Relaxed structures: InSb3Te6

One point defect at a time was put into a sheet of InSb3Te6: Te vacancy (site 1 of 6); Te-on-Sb antisite (site 1 of 3). The perfect cell has 20 atoms. Its lattice was held, and the atoms relaxed.

A neutral Te vacancy (site 1 of 6) in a sheet of InSb3Te6, 20-atom cell, relaxed in PBEsol (GPAW):
19
Lattice="7.2674 4.2299 0 -7.2674 4.2299 0 0 0 20.3485" pbc="T T F"
Te -1.108 2.091 6.512
Te -1.108 6.368 6.512
Te 2.387 4.23 6.598
Sb -2.313 4.23 7.978
Sb 4.816 4.23 8.163
In 1.165 2.232 8.367
In 1.165 6.228 8.367
Te -3.67 2.16 10.052
Te -3.67 6.299 10.052
Te -0.024 4.23 10.162
Te 7.247 4.23 10.168
Sb 2.47 4.23 11.934
Sb -4.893 4.23 12.072
Sb -1.248 2.056 12.222
Sb -1.248 6.403 12.222
Te 1.222 2.177 13.744
Te 1.222 6.283 13.744
Te -2.483 4.23 13.839
Te 4.969 4.23 13.962

A neutral Te-on-Sb antisite (site 1 of 3) in a sheet of InSb3Te6, 20-atom cell, relaxed in PBEsol (GPAW):
20
Lattice="7.2674 4.2299 0 -7.2674 4.2299 0 0 0 20.3485" pbc="T T F"
Te -1.2 2.034 6.541
Te -1.2 6.425 6.541
Te -4.914 4.23 6.6
Te 2.396 4.23 6.598
Te -2.454 4.23 8.135
In 1.206 2.131 8.218
Sb 4.806 4.23 8.209
In 1.206 6.328 8.218
Te 3.604 2.116 10.147
Te -7.223 4.23 10.129
Te 0.025 4.23 10.11
Te 3.604 6.344 10.147
Sb -1.187 2.103 12.12
Sb -4.841 4.23 12.087
Sb 2.416 4.23 12.115
Sb -1.187 6.356 12.12
Te 1.237 2.08 13.817
Te -2.397 4.23 13.803
Te 4.866 4.23 13.806
Te 1.237 6.38 13.817
